Relaxed structures from a DFT study of interstitial O in GaP (F-43m)

They can include metastable forms and reference structures, such as a clean host or a free molecule. Learned potentials proposed many of the starting structures, and made any amorphous part.

A periodic cell (Ga27OP27), relaxed in DD-RSH-CAM:
55
Lattice="-8.178 0 8.178 0 8.178 8.178 -8.178 8.178 0" pbc="T T T"
Ga -5.462 2.738 2.737
Ga -2.726 5.444 2.742
Ga -5.466 8.161 2.744
Ga -2.791 0.04 2.787
Ga -8.172 10.918 2.768
P -4.093 4.082 4.102
P -6.828 6.789 4.099
P -9.541 9.543 4.114
Ga -5.459 5.435 5.466
Ga -8.181 8.159 5.463
Ga -2.732 8.16 5.472
Ga -10.904 10.909 5.461
Ga -5.742 0.17 5.731
P -6.816 4.058 6.823
P -9.528 6.772 6.813
P -4.091 6.791 6.832
P -12.241 9.515 6.822
P -6.803 9.525 6.81
P -9.51 12.253 6.805
Ga -8.174 5.422 8.196
Ga -13.641 5.472 8.169
Ga -10.903 8.122 8.18
Ga -5.456 8.158 8.186
Ga -13.657 10.823 8.159
Ga -8.172 10.873 8.177
Ga -2.765 10.929 8.185
Ga -10.901 13.582 8.163
Ga -8.341 16.347 8.34
P -12.223 12.115 9.446
P -6.787 6.769 9.549
P -9.507 9.469 9.527
P -4.116 9.55 9.547
P -6.813 12.257 9.525
P -9.549 4.075 9.563
P -12.277 6.801 9.561
P -15.028 9.52 9.578
P -9.659 14.934 9.655
Ga -13.569 13.474 10.753
Ga -8.154 8.124 10.923
Ga -10.878 10.819 10.887
Ga -8.171 13.591 10.909
P -12.132 14.709 12.112
P -9.484 12.159 12.239
P -9.541 6.801 12.287
P -12.267 9.519 12.277
P -6.843 9.559 12.261
P -14.957 12.289 12.263
O -13.312 15.036 13.1
Ga -13.623 10.903 13.627
Ga -10.783 13.519 13.6
Ga -16.318 13.648 13.639
Ga -8.189 10.861 13.663
P -9.582 9.532 15.037
P -12.271 12.295 14.972
P -15.171 15.013 15.182

A periodic cell (Ga27OP27, charge -2), relaxed in DD-RSH-CAM:
55
Lattice="-8.178 0 8.178 0 8.178 8.178 -8.178 8.178 0" pbc="T T T"
Ga -0.001 0.002 0.002
Ga -2.724 2.722 0.034
Ga -5.46 5.457 0.04
Ga -2.719 0.043 2.722
Ga -0.034 2.722 2.726
Ga -8.139 5.457 2.721
Ga -2.725 5.451 2.727
Ga -5.455 8.148 2.725
P -4.088 4.079 4.093
P -6.821 6.823 4.102
P -9.524 9.527 4.107
Ga -5.458 0.043 5.461
Ga -8.147 2.722 5.456
Ga -5.453 5.451 5.456
Ga -0.04 5.456 5.462
Ga -2.724 8.149 5.456
Ga -8.18 8.165 5.533
Ga -10.898 10.896 5.461
P -9.613 6.738 6.744
P -6.824 4.1 6.826
P -4.099 6.824 6.824
P -12.252 9.527 6.834
P -6.76 9.59 6.762
P -9.527 12.251 6.832
Ga -5.455 2.721 8.146
Ga -2.718 5.456 8.142
Ga -8.176 5.533 8.181
Ga -10.825 8.166 8.178
Ga -5.531 8.165 8.184
Ga -8.177 10.822 8.181
P -12.263 12.268 9.415
P -9.532 4.1 9.534
P -12.257 6.823 9.536
P -14.99 9.544 9.547
P -4.103 9.529 9.528
P -6.827 12.252 9.531
P -9.543 14.991 9.546
P -6.737 6.734 9.622
P -9.595 9.59 9.6
Ga -8.174 8.165 10.828
Ga -5.457 10.897 10.901
Ga -11.082 11.088 11.081
Ga -13.437 13.446 11.098
P -9.535 6.823 12.259
P -12.268 9.426 12.268
P -6.83 9.529 12.255
P -15.12 12.268 12.274
O -12.267 12.27 12.269
P -9.416 12.27 12.264
P -12.267 15.132 12.27
Ga -11.097 13.448 13.44
Ga -13.456 11.086 13.457
P -9.545 9.545 14.991
P -14.991 14.991 14.993
P -12.272 12.27 15.121

A periodic cell (Ga27OP27, charge -1, net moment 1 μB), relaxed in DD-RSH-CAM:
55
Lattice="-8.178 0 8.178 0 8.178 8.178 -8.178 8.178 0" pbc="T T T"
Ga -2.72 2.729 0.019
Ga -5.468 5.454 0.024
Ga -2.707 0.069 2.717
Ga -2.722 5.444 2.727
Ga -8.169 5.458 2.713
Ga -5.463 8.132 2.724
P -4.088 4.083 4.093
P -6.833 6.806 4.104
P -9.514 9.551 4.106
Ga -5.47 0.068 5.466
Ga -8.177 2.729 5.458
Ga -5.458 5.441 5.457
Ga -2.718 8.133 5.46
Ga -8.201 8.152 5.505
Ga -10.899 10.905 5.458
Ga -8.181 13.632 5.465
P -6.837 4.099 6.826
P -9.611 6.746 6.761
P -4.101 6.808 6.827
P -12.253 9.544 6.836
P -6.801 9.537 6.809
P -9.523 12.257 6.821
Ga -8.178 0.007 8.181
Ga -5.462 2.726 8.156
Ga -8.18 5.522 8.184
Ga -2.707 5.456 8.15
Ga -10.858 8.161 8.171
Ga -5.496 8.151 8.205
Ga -8.186 10.854 8.189
P -12.253 12.261 9.45
P -9.524 4.097 9.538
P -12.257 6.807 9.535
P -14.984 9.539 9.549
P -4.102 9.548 9.528
P -6.829 12.258 9.538
P -9.546 15.001 9.543
P -6.752 6.743 9.614
P -9.575 9.559 9.577
Ga -8.177 2.731 10.905
Ga -8.168 8.159 10.856
Ga -5.459 10.906 10.906
Ga -11.023 10.962 11
Ga -13.444 13.521 11.06
O -12.25 12.312 12.246
P -9.524 6.805 12.261
P -12.275 9.425 12.277
P -6.843 9.548 12.257
P -15.033 12.257 12.29
P -9.487 12.265 12.254
P -12.267 15.167 12.27
Ga -11.085 13.522 13.472
Ga -13.556 10.924 13.577
P -9.551 9.539 14.99
P -14.988 15.002 14.996
P -12.287 12.256 15.069
